Ag2Sc2SSe3 (C2)

This crystal was derived from Ag2Ga2SSe3 (C2) by replacing Ga by Sc.

We optimised the atoms and lattice with plane-wave HSE06 in our DFT code, keeping the symmetry. We then ran MS2 (GPAW) on the result. For comparison we relaxed it with r2SCAN (our DFT code) and the machine-learned potential PET-OMat-S.

Computing times, on virtual CPUs of a shared AMD EPYC server
Method | k-points | One run
HSE06 (our DFT code) | 5×5×5 | 87 s on 4 CPUs
r2SCAN (our DFT code) | 5×5×5 | 81 s on 1 CPU
MS2 (GPAW) | 5×5×5 | not given
HISS (our DFT code) | 3×3×3 | 1.9 min on 1 CPU
PET-OMat-S | n/a | under 1 s on 1 CPU
One run is the wall time to compute the 8-atom cell from scratch, at fixed geometry with those k-points, plus any analysis of its bands, orbitals and charges, which differs between methods. Semilocal runs correct the energies, forces and stresses of HISS (our DFT code) for a coarse k-mesh, and a single run's time leaves them out.

The formation energy's elemental references include the S8 molecule.

The crystal is monoclinic, C2 (No. 5), with a = 13.402 Å, b = 5.989 Å, c = 6.023 Å, β = 116.5°. Its sites are S 2b (0, 0.265, 1/2); Sc 4c (0.1221, 0.483, 0.378); Se 2a (0, 0.724, 0), 4c (0.2497, 0.238, 0.265); Ag 4c (0.3802, 0.499, 0.143). Sc has 1 S at 2.45 and 3 Se at 2.57 Å; Ag has 1 S at 2.58 and 3 Se at 2.68 to 2.70 Å.

Property | Method and value
Band gap (eV) | HSE06 gives 2.62, r2SCAN gives 1.91, MS2 gives 1.87
Formation energy (eV/atom) | HSE06 gives −1.202, r2SCAN gives −1.191, PET-OMat-S gives −1.019
Volume per atom (Å³) | HSE06 gives 27.03, r2SCAN gives 26.71, PET-OMat-S gives 27.20
Bulk modulus (GPa) | PET-OMat-S gives 49
Harmonic-mean electron mass (m_e) | r2SCAN gives 0.988
Shear modulus (GPa) | PET-OMat-S gives 8
Debye temperature from elasticity (K) | PET-OMat-S gives 151

In HSE06 the gap is indirect. SG4 in the program VASP disagrees on the bulk modulus, giving 26 GPa.

At 0 K, HSE06 finds no imaginary vibration at the zone centre, though PBEsol in our DFT code finds a vibration that is very soft or unstable.